Crystal record: BeZn7S5Se3 (P3m1)

This crystal was derived from MgZn7S5Se3 (P3m1; itself made from ZnS by substitution) by replacing Mg by Be.

Method
Structure relaxed by r2SCAN in our DFT code. Also run on that structure: the hybrid HSE06 (our DFT code).

Computing times, on virtual CPUs of a shared AMD EPYC server
Method | k-points | One run
r2SCAN (our DFT code) | 7×7×1 | 53 s on 1 CPU
r2SCAN+rVV10 (our DFT code) | 7×7×1 | 32 s on 1 CPU
TASK (GPAW) | 7×7×1 | not given
HSE06 (our DFT code) | 4×4×1 | 51 s on 2 CPUs
DSH (our DFT code) | 4×4×1 | 66 s on 2 CPUs
One run is the wall time to compute the 16-atom cell from scratch, at fixed geometry with those k-points, plus any analysis of its bands, orbitals and charges, which differs between methods. One run of DSH (our DFT code) leaves out the run for its permittivity.

The formation energy's elemental references include the S8 molecule. For the thermal conductivity, force constants were fitted to randomly displaced supercells, with k-meshes of their own, for the phonons' Boltzmann equation with three-phonon, four-phonon and isotope scattering. The crystal is perfect, ordered and at its 0 K volume, and conduction and scattering by electrons are left out. With r2SCAN or PBEsol, half of about 90 measured crystals came within a fifth and nine in ten within a factor of 2, not counting the softest and most anharmonic, for which no value is given. A random alloy can conduct several times less than an ordered one, and tens of times less if its masses differ widely. A learned potential lacks long-range dipole forces, and is typically 10 to 25% from DFT.

Properties
Property | r2SCAN | HSE06
Band gap (eV) | 2.23 | 2.82
Formation energy (eV/atom) | −0.941 | n/a
Volume per atom (Å³) | 20.05 | n/a
Mean lattice thermal conductivity at 300 K (W/(m K)) | 14.0 | n/a

In r2SCAN the gap is direct; the valence edge is mainly Se p; the conduction edge is mainly Zn s and S s.

Stability
At 0 K, r2SCAN finds no imaginary vibration at the zone centre.

Structure
The crystal is trigonal (P3m1). Its primitive cell in fractional coordinates:
a, b, c = 3.839, 3.839, 25.136 Å; α, β, γ = 90°, 90°, 120°
Be 0 0 0.004
S 0.3333 0.6667 0.2104
S 0.3333 0.6667 0.8482
S 0.3333 0.6667 0.4677
S 0.6667 0.3333 0.7246
S 0 0 0.0873
Zn 0.3333 0.6667 0.7553
Zn 0.3333 0.6667 0.1177
Zn 0.6667 0.3333 0.8788
Zn 0.6667 0.3333 0.2409
Zn 0.3333 0.6667 0.3754
Zn 0 0 0.498
Zn 0.6667 0.3333 0.6322
Se 0 0 0.5953
Se 0.6667 0.3333 0.9764
Se 0.6667 0.3333 0.3383